Relaxed structures: FeTi2Si2

In FeTi2Si2, every Ti atom was replaced by Sc, V, Zr or Hf. Each began in the structure of FeTi2Si2, and the atoms and the lattice relaxed within its symmetry.

FeSc2Si2 (P4/mbm), spin-polarized, relaxed in r2SCAN (VASP) (doubtful):
{"group": "P4/mbm", "cell": {"a": 6.337, "c": 4.081}, "sites": [["Fe", "2b", 0, 0, 0.5], ["Sc", "4g", 0.1727, 0.6727, 0], ["Si", "4h", 0.1357, 0.3643, 0.5]]}

FeHf2Si2 (P4/mbm), unstable to distortion according to a learned potential, relaxed in r2SCAN (VASP):
{"group": "P4/mbm", "cell": {"a": 6.111, "c": 4.113}, "sites": [["Fe", "2b", 0, 0, 0.5], ["Hf", "4g", 0.1738, 0.6738, 0], ["Si", "4h", 0.139, 0.361, 0.5]]}

FeSc2Si2 (P4/mbm), held on the lattice of FeTi2Si2, spin-polarized, relaxed in PBEsol (VASP):
{"group": "P4/mbm", "cell": {"a": 5.984, "c": 3.781}, "sites": [["Fe", "2b", 0, 0, 0.5], ["Sc", "4g", 0.1721, 0.6721, 0], ["Si", "4h", 0.1364, 0.3636, 0.5]]}

FeSc2Si2 (P4/mbm), held on the lattice of FeTi2Si2, spin-polarized, relaxed in r2SCAN (VASP) (doubtful):
{"group": "P4/mbm", "cell": {"a": 6.174, "c": 3.68}, "sites": [["Fe", "2b", 0, 0, 0.5], ["Sc", "4g", 0.1725, 0.6725, 0], ["Si", "4h", 0.1334, 0.3666, 0.5]]}
